Computed properties of RuNiCu (Fmm2)

RuNiCu was derived from CoNiCu (Fmm2; itself made from Cu by substitution) by replacing Co by Ru.

Structure relaxed by PBE in a DFT program. Relaxed separately: the machine-learned potential PET-OMat-S.

Computing times, on virtual CPUs of a shared Intel Xeon (Granite Rapids) server
Method | k-points | One run
PBE | 16×16×16 | 3.1 min on 1 CPU
PET-OMat-S | n/a | under 1 s on 1 CPU
One run is the wall time to compute the 3-atom cell from scratch, at fixed geometry with those k-points, plus any analysis of its bands, orbitals and charges, which differs between methods.

A machine-learned potential finds that this structure, once disturbed, distorts and gains at least 156 meV per atom. The density of states is a broadened average over interpolated bands, and can be 20% or more from the value at the Fermi level itself. The properties listed below are for a state with no moment on Ni. The Fermi velocity is from interpolated bands, which at times puts it 10 to 20% too low.

data_RuNiCu
_symmetry_space_group_name_H-M 'Fmm2'
_symmetry_Int_Tables_number 42
_cell_length_a 2.712
_cell_length_b 4.315
_cell_length_c 12.906
_cell_angle_alpha 90
_cell_angle_beta 90
_cell_angle_gamma 90
loop_
_atom_site_label
_atom_site_fract_x
_atom_site_fract_y
_atom_site_fract_z
Ru1 0 0 0.9964
Ni1 0 0 0.3318
Cu1 0 0 0.6717

At 0 K, PET-OMat-S finds it unstable, with imaginary vibration at the zone centre (down to 120i cm⁻¹). In PBE it is unstable against its elements.

Property | Method and value
Formation energy (eV/atom) | PBE gives 0.290, PET-OMat-S gives 0.291
Volume per atom (Å³) | PBE gives 12.58, PET-OMat-S gives 12.53
Density of states at E_F (states/eV per atom) | PBE gives 1.45
Mean Fermi velocity (10⁵ m/s) | PBE gives 2.5

It has no band gap in PBE, and the states at the Fermi level are mainly Ru d and Ni d.